Na2Ca2SbBi (P4mm)

This crystal was derived from K2Ca2SbBi (P4mm) by replacing K by Na.

Method
Structure relaxed by r2SCAN in our DFT code. Relaxed separately: the hybrid HSE06 (our DFT code) and PBEsol (our DFT code).

Computing times, on virtual CPUs of a shared AMD EPYC server
Method | k-points | One run
r2SCAN (our DFT code) | 5×5×3 | 36 s on 1 CPU
PBEsol (our DFT code) | 5×5×3 | 20 s on 1 CPU
SCAN (VASP) | 5×5×3 | not given
HSE06 (our DFT code) | 3×3×2 | 45 s on 1 CPU
HISS+SOC (our DFT code) | 3×3×2 | 3.1 min on 2 CPUs
One run is the wall time to compute the 6-atom cell from scratch, at fixed geometry with those k-points, plus any analysis of its bands, orbitals and charges, which differs between methods. Semilocal runs correct the energies, forces and stresses of HSE06 (our DFT code) and HISS+SOC (our DFT code) for a coarse k-mesh, and a single run's time leaves them out.

A machine-learned potential finds that this structure, once disturbed, distorts and gains at least 75 meV per atom. Spin-orbit coupling is left out of the properties listed below, though the crystal holds Bi and Sb. The HSE06 k-mesh is coarse, which can put its gap about 0.05 eV off.

Properties
Band gap (eV): r2SCAN gives 1.19, HSE06 gives 1.34, PBEsol gives 0.78
Formation energy (eV/atom): r2SCAN gives −0.789, HSE06 gives −0.725, PBEsol gives −0.628
Volume per atom (Å³): r2SCAN gives 35.69, HSE06 gives 35.87, PBEsol gives 34.63
Harmonic-mean electron mass (m_e): r2SCAN gives 0.463, PBEsol gives 0.427
Long-wavelength refractive index: r2SCAN gives 2.61
Highest TO phonon at Γ (cm⁻¹): r2SCAN gives 209, HSE06 gives 208, PBEsol gives 206

In r2SCAN the gap is indirect; the valence edge is mainly Bi p; the conduction edge is mainly Na s and Ca d. AK13 in the program VASP disagrees on the harmonic-mean electron mass, giving 0.905 m_e. Local-orbital rev-vdW-DF2 in the program CP2K has no result, as it failed a test of convergence.

Stability
At 0 K, r2SCAN finds it unstable, with imaginary vibration at the zone centre (down to 43i cm⁻¹).

Structure
The crystal is tetragonal (P4mm). Its primitive cell in extended XYZ format, in Å:
6
Lattice="5.2149 0 0 0 5.2149 0 0 0 7.8737" pbc="T T T"
Na 0 0 0.096
Na 2.607 2.607 2.012
Ca 2.607 0 5.039
Ca 0 2.607 5.039
Sb 2.607 2.607 6.781
Bi 0 0 3.212